Relaxed structures: GeN2

In GeN2, one N atom in 16 was replaced by B, F or Se. All runs used one cell of 24 atoms, in which the atoms and the lattice relaxed.

GeN2 (Pa-3), relaxed in LDA (VASP):
{"group": "Pa-3", "cell": {"a": 4.679}, "sites": [["Ge", "4a", 0, 0, 0], ["N", "8c", 0.088, 0.588, 0.912]]}

GeN2 (Pa-3), relaxed in r2SCAN+D3(BJ) (our DFT code):
{"group": "Pa-3", "cell": {"a": 4.664}, "sites": [["Ge", "4a", 0, 0, 0], ["N", "8c", 0.0898, 0.5898, 0.9102]]}

B substituting for N in GeN2 (Pa-3), 1 in 16, relaxed in r2SCAN (our DFT code):
{"group": "R3", "cell": {"a": 6.677, "c": 16.411}, "sites": [["B", "3a", 0, 0, 0.7887], ["Ge", "3a", 0, 0, 0], ["Ge", "3a", 0, 0, 0.5001], ["Ge", "9b", 0.1657, 0.8323, 0.8348], ["Ge", "9b", 0.1664, 0.8324, 0.3335], ["N", "3a", 0, 0, 0.2057], ["N", "3a", 0, 0, 0.2939], ["N", "3a", 0, 0, 0.7027], ["N", "9b", 0.0471, 0.7758, 0.5701], ["N", "9b", 0.0513, 0.7764, 0.0676], ["N", "9b", 0.1064, 0.388, 0.5999], ["N", "9b", 0.1112, 0.395, 0.0971]]}

B substituting for N in GeN2 (Pa-3), 1 in 16, relaxed in PBEsol (our DFT code):
{"group": "R3", "cell": {"a": 6.684, "c": 16.432}, "sites": [["B", "3a", 0, 0, 0.7889], ["Ge", "3a", 0, 0, 0.5001], ["Ge", "3a", 0, 0, 0.9999], ["Ge", "9b", 0.0007, 0.5013, 0.5013], ["Ge", "9b", 0.1666, 0.8323, 0.3335], ["N", "3a", 0, 0, 0.2063], ["N", "3a", 0, 0, 0.2933], ["N", "3a", 0, 0, 0.7028], ["N", "9b", 0.0486, 0.7764, 0.5703], ["N", "9b", 0.0525, 0.7769, 0.0678], ["N", "9b", 0.1071, 0.3872, 0.5997], ["N", "9b", 0.1118, 0.3942, 0.0968]]}

B substituting for N in GeN2 (Pa-3), 1 in 16, relaxed in r2SCAN+D3(BJ) (our DFT code):
{"group": "R3", "cell": {"a": 6.655, "c": 16.357}, "sites": [["B", "3a", 0, 0, 0.7887], ["Ge", "3a", 0, 0, 0], ["Ge", "3a", 0, 0, 0.5001], ["Ge", "9b", 0.1658, 0.8324, 0.8348], ["Ge", "9b", 0.1664, 0.8324, 0.3335], ["N", "3a", 0, 0, 0.2057], ["N", "3a", 0, 0, 0.294], ["N", "3a", 0, 0, 0.7026], ["N", "9b", 0.0469, 0.7756, 0.5701], ["N", "9b", 0.051, 0.7762, 0.0676], ["N", "9b", 0.1063, 0.3882, 0.5999], ["N", "9b", 0.111, 0.395, 0.0971]]}

F substituting for N in GeN2 (Pa-3), 1 in 16, relaxed in r2SCAN (our DFT code):
{"group": "R3", "cell": {"a": 6.633, "c": 16.435}, "sites": [["F", "3a", 0, 0, 0.8209], ["Ge", "3a", 0, 0, 0.4996], ["Ge", "3a", 0, 0, 0.9983], ["Ge", "9b", 0.1734, 0.3497, 0.8358], ["Ge", "9b", 0.1736, 0.3479, 0.3331], ["N", "3a", 0, 0, 0.2091], ["N", "3a", 0, 0, 0.2977], ["N", "3a", 0, 0, 0.684], ["N", "9b", 0.0462, 0.7755, 0.0693], ["N", "9b", 0.0504, 0.7691, 0.5644], ["N", "9b", 0.103, 0.3906, 0.0981], ["N", "9b", 0.1063, 0.3933, 0.5962]]}

F substituting for N in GeN2 (Pa-3), 1 in 16, relaxed in PBEsol (our DFT code):
{"group": "R3", "cell": {"a": 6.646, "c": 16.447}, "sites": [["F", "3a", 0, 0, 0.8207], ["Ge", "3a", 0, 0, 0.4998], ["Ge", "3a", 0, 0, 0.9982], ["Ge", "9b", 0.1734, 0.3475, 0.3332], ["Ge", "9b", 0.1735, 0.3498, 0.8357], ["N", "3a", 0, 0, 0.2098], ["N", "3a", 0, 0, 0.2973], ["N", "3a", 0, 0, 0.6841], ["N", "9b", 0.0481, 0.7764, 0.0694], ["N", "9b", 0.0512, 0.6148, 0.2313], ["N", "9b", 0.1041, 0.39, 0.0978], ["N", "9b", 0.1071, 0.3924, 0.596]]}

F substituting for N in GeN2 (Pa-3), 1 in 16, relaxed in r2SCAN+D3(BJ) (our DFT code):
{"group": "R3", "cell": {"a": 6.613, "c": 16.382}, "sites": [["F", "3a", 0, 0, 0.821], ["Ge", "3a", 0, 0, 0.4996], ["Ge", "3a", 0, 0, 0.9983], ["Ge", "9b", 0.1734, 0.3496, 0.8357], ["Ge", "9b", 0.1736, 0.3476, 0.3331], ["N", "3a", 0, 0, 0.209], ["N", "3a", 0, 0, 0.2978], ["N", "3a", 0, 0, 0.6842], ["N", "9b", 0.0461, 0.7754, 0.0692], ["N", "9b", 0.0502, 0.769, 0.5643], ["N", "9b", 0.103, 0.3908, 0.0981], ["N", "9b", 0.1062, 0.3934, 0.5963]]}

Se substituting for N in GeN2 (Pa-3), 1 in 16, relaxed in r2SCAN (our DFT code):
{"group": "R3", "cell": {"a": 6.868, "c": 16.674}, "sites": [["Ge", "3a", 0, 0, 0.4992], ["Ge", "3a", 0, 0, 0.9995], ["Ge", "9b", 0.0003, 0.4995, 0.9982], ["Ge", "9b", 0.1809, 0.3643, 0.8367], ["N", "3a", 0, 0, 0.2112], ["N", "3a", 0, 0, 0.2984], ["N", "3a", 0, 0, 0.6892], ["N", "9b", 0.0481, 0.7787, 0.0694], ["N", "9b", 0.0489, 0.7727, 0.568], ["N", "9b", 0.1081, 0.3868, 0.099], ["N", "9b", 0.1108, 0.3914, 0.5977], ["Se", "3a", 0, 0, 0.7957]]}

Se substituting for N in GeN2 (Pa-3), 1 in 16, relaxed in PBEsol (our DFT code):
{"group": "R3", "cell": {"a": 6.879, "c": 16.666}, "sites": [["Ge", "3a", 0, 0, 0.4994], ["Ge", "3a", 0, 0, 0.9991], ["Ge", "9b", 0.0001, 0.4993, 0.9985], ["Ge", "9b", 0.1809, 0.3646, 0.8367], ["N", "3a", 0, 0, 0.2122], ["N", "3a", 0, 0, 0.2984], ["N", "3a", 0, 0, 0.6887], ["N", "9b", 0.0499, 0.7794, 0.0695], ["N", "9b", 0.0509, 0.7734, 0.5681], ["N", "9b", 0.1089, 0.3858, 0.0988], ["N", "9b", 0.1124, 0.3909, 0.5972], ["Se", "3a", 0, 0, 0.7957]]}

Se substituting for N in GeN2 (Pa-3), 1 in 16, relaxed in LDA (VASP):
{"group": "R3", "cell": {"a": 6.866, "c": 16.62}, "sites": [["Ge", "3a", 0, 0, 0.4995], ["Ge", "3a", 0, 0, 0.9991], ["Ge", "9b", 0.0005, 0.4996, 0.9986], ["Ge", "9b", 0.1807, 0.3644, 0.8368], ["N", "3a", 0, 0, 0.2126], ["N", "3a", 0, 0, 0.2982], ["N", "3a", 0, 0, 0.6886], ["N", "9b", 0.0507, 0.7797, 0.0695], ["N", "9b", 0.0518, 0.7738, 0.5681], ["N", "9b", 0.1094, 0.3857, 0.0987], ["N", "9b", 0.1127, 0.3906, 0.5971], ["Se", "3a", 0, 0, 0.7956]]}

Se substituting for N in GeN2 (Pa-3), 1 in 16, relaxed in r2SCAN+D3(BJ) (our DFT code):
{"group": "R3", "cell": {"a": 6.845, "c": 16.612}, "sites": [["Ge", "3a", 0, 0, 0.4993], ["Ge", "3a", 0, 0, 0.9995], ["Ge", "9b", 0.0004, 0.4996, 0.9983], ["Ge", "9b", 0.1809, 0.3642, 0.8367], ["N", "3a", 0, 0, 0.2112], ["N", "3a", 0, 0, 0.2985], ["N", "3a", 0, 0, 0.6891], ["N", "9b", 0.0478, 0.7785, 0.0693], ["N", "9b", 0.0487, 0.7725, 0.5679], ["N", "9b", 0.108, 0.3871, 0.0991], ["N", "9b", 0.1106, 0.3916, 0.5977], ["Se", "3a", 0, 0, 0.7958]]}
